Relaxed structures: Sc2InN3

The Sc and In atoms of Sc2InN3 were arranged in different patterns on the sites that they share. All patterns used one cell of 12 atoms with 6 of these sites, and the atoms and the lattice relaxed.

Sc2InN3 (C2/m), C2/m order with 44% unlike pairs, relaxed in PBE (VASP):
{"group": "C2/m", "cell": {"a": 16.778, "b": 3.253, "c": 5.596, "beta": 108.89}, "sites": [["In", "4i", 0.1651, 0, 0.8285], ["N", "4i", 0.0801, 0.5, 0.9182], ["N", "4i", 0.0804, 0, 0.4042], ["N", "4i", 0.2483, 0, 0.261], ["Sc", "2a", 0, 0, 0], ["Sc", "2d", 0, 0.5, 0.5], ["Sc", "4i", 0.1662, 0.5, 0.3297]]}

Sc2InN3 (C2/m), C2/m order with 50% unlike pairs, relaxed in PBE (VASP):
{"group": "C2/m", "cell": {"a": 16.787, "b": 3.245, "c": 5.621, "beta": 109.15}, "sites": [["In", "4i", 0.086, 0, 0.4187], ["N", "2a", 0, 0, 0], ["N", "2d", 0, 0.5, 0.5], ["N", "4i", 0.1676, 0, 0.8467], ["N", "4i", 0.1718, 0.5, 0.3293], ["Sc", "4i", 0.083, 0.5, 0.9158], ["Sc", "4i", 0.2494, 0, 0.2476]]}
